Relaxed structures: AgCuGa

In AgCuGa, every Ga atom was replaced by Al, Si or Sn. Each began in the structure of AgCuGa, and the atoms and the lattice relaxed within its symmetry.

AgCuGa (P-6m2), relaxed in r2SCAN-L (VASP):
{"group": "P-6m2", "cell": {"a": 4.299, "c": 2.846}, "sites": [["Ag", "1d", "1/3", "2/3", 0.5], ["Cu", "1a", 0, 0, 0], ["Ga", "1e", "2/3", "1/3", 0]]}

AgCuGa (P-6m2), relaxed in HSE06 (our DFT code):
{"group": "P-6m2", "cell": {"a": 4.316, "c": 2.835}, "sites": [["Ag", "1d", "1/3", "2/3", 0.5], ["Cu", "1a", 0, 0, 0], ["Ga", "1e", "2/3", "1/3", 0]]}

AgCuAl (P-6m2), unstable to distortion according to a learned potential, relaxed in PBEsol (our DFT code):
{"group": "P-6m2", "cell": {"a": 4.252, "c": 2.752}, "sites": [["Ag", "1d", "1/3", "2/3", 0.5], ["Al", "1e", "2/3", "1/3", 0], ["Cu", "1a", 0, 0, 0]]}

AgCuAl (P-6m2), unstable to distortion according to a learned potential, relaxed in r2SCAN-L (VASP):
{"group": "P-6m2", "cell": {"a": 4.301, "c": 2.776}, "sites": [["Ag", "1d", "1/3", "2/3", 0.5], ["Al", "1e", "2/3", "1/3", 0], ["Cu", "1a", 0, 0, 0]]}

AgCuAl (P-6m2), unstable to distortion according to a learned potential, relaxed in r2SCAN+D3(BJ) (our DFT code):
{"group": "P-6m2", "cell": {"a": 4.246, "c": 2.741}, "sites": [["Ag", "1d", "1/3", "2/3", 0.5], ["Al", "1e", "2/3", "1/3", 0], ["Cu", "1a", 0, 0, 0]]}

AgCuAl (P-6m2), unstable to distortion according to a learned potential, relaxed in HSE06 (our DFT code):
{"group": "P-6m2", "cell": {"a": 4.315, "c": 2.772}, "sites": [["Ag", "1d", "1/3", "2/3", 0.5], ["Al", "1e", "2/3", "1/3", 0], ["Cu", "1a", 0, 0, 0]]}

AgCuSi (P-6m2), unstable to distortion according to a learned potential, relaxed in PBEsol (our DFT code):
{"group": "P-6m2", "cell": {"a": 4.172, "c": 2.843}, "sites": [["Ag", "1d", "1/3", "2/3", 0.5], ["Cu", "1a", 0, 0, 0], ["Si", "1e", "2/3", "1/3", 0]]}

AgCuSi (P-6m2), unstable to distortion according to a learned potential, relaxed in r2SCAN-L (VASP):
{"group": "P-6m2", "cell": {"a": 4.205, "c": 2.935}, "sites": [["Ag", "1d", "1/3", "2/3", 0.5], ["Cu", "1a", 0, 0, 0], ["Si", "1e", "2/3", "1/3", 0]]}

AgCuSi (P-6m2), unstable to distortion according to a learned potential, relaxed in r2SCAN+D3(BJ) (our DFT code):
{"group": "P-6m2", "cell": {"a": 4.168, "c": 2.851}, "sites": [["Ag", "1d", "1/3", "2/3", 0.5], ["Cu", "1a", 0, 0, 0], ["Si", "1e", "2/3", "1/3", 0]]}

AgCuSi (P-6m2), unstable to distortion according to a learned potential, relaxed in HSE06 (our DFT code):
{"group": "P-6m2", "cell": {"a": 4.243, "c": 2.864}, "sites": [["Ag", "1d", "1/3", "2/3", 0.5], ["Cu", "1a", 0, 0, 0], ["Si", "1e", "2/3", "1/3", 0]]}

AgCuSn (P-6m2), unstable to distortion according to a learned potential, relaxed in PBEsol (our DFT code):
{"group": "P-6m2", "cell": {"a": 4.479, "c": 3.058}, "sites": [["Ag", "1d", "1/3", "2/3", 0.5], ["Cu", "1a", 0, 0, 0], ["Sn", "1e", "2/3", "1/3", 0]]}

AgCuSn (P-6m2), unstable to distortion according to a learned potential, relaxed in r2SCAN-L (VASP):
{"group": "P-6m2", "cell": {"a": 4.54, "c": 3.147}, "sites": [["Ag", "1d", "1/3", "2/3", 0.5], ["Cu", "1a", 0, 0, 0], ["Sn", "1e", "2/3", "1/3", 0]]}

AgCuSn (P-6m2), unstable to distortion according to a learned potential, relaxed in r2SCAN+D3(BJ) (our DFT code):
{"group": "P-6m2", "cell": {"a": 4.483, "c": 3.079}, "sites": [["Ag", "1d", "1/3", "2/3", 0.5], ["Cu", "1a", 0, 0, 0], ["Sn", "1e", "2/3", "1/3", 0]]}

AgCuSn (P-6m2), unstable to distortion according to a learned potential, relaxed in HSE06 (our DFT code):
{"group": "P-6m2", "cell": {"a": 4.559, "c": 3.104}, "sites": [["Ag", "1d", "1/3", "2/3", 0.5], ["Cu", "1a", 0, 0, 0], ["Sn", "1e", "2/3", "1/3", 0]]}

AgCuSn (P-6m2), held on the lattice of AgCuGa, relaxed in r2SCAN (our DFT code):
{"group": "P-6m2", "cell": {"a": 4.277, "c": 2.807}, "sites": [["Ag", "1d", "1/3", "2/3", 0.5], ["Cu", "1a", 0, 0, 0], ["Sn", "1e", "2/3", "1/3", 0]]}

AgCuSn (P-6m2), held on the lattice of AgCuGa, relaxed in PBEsol (our DFT code):
{"group": "P-6m2", "cell": {"a": 4.25, "c": 2.783}, "sites": [["Ag", "1d", "1/3", "2/3", 0.5], ["Cu", "1a", 0, 0, 0], ["Sn", "1e", "2/3", "1/3", 0]]}

AgCuSn (P-6m2), held on the lattice of AgCuGa, relaxed in r2SCAN-L (VASP):
{"group": "P-6m2", "cell": {"a": 4.299, "c": 2.846}, "sites": [["Ag", "1d", "1/3", "2/3", 0.5], ["Cu", "1a", 0, 0, 0], ["Sn", "1e", "2/3", "1/3", 0]]}

AgCuSn (P-6m2), held on the lattice of AgCuGa, relaxed in r2SCAN+D3(BJ) (our DFT code):
{"group": "P-6m2", "cell": {"a": 4.249, "c": 2.779}, "sites": [["Ag", "1d", "1/3", "2/3", 0.5], ["Cu", "1a", 0, 0, 0], ["Sn", "1e", "2/3", "1/3", 0]]}

AgCuSn (P-6m2), held on the lattice of AgCuGa, relaxed in HSE06 (our DFT code):
{"group": "P-6m2", "cell": {"a": 4.315, "c": 2.835}, "sites": [["Ag", "1d", "1/3", "2/3", 0.5], ["Cu", "1a", 0, 0, 0], ["Sn", "1e", "2/3", "1/3", 0]]}
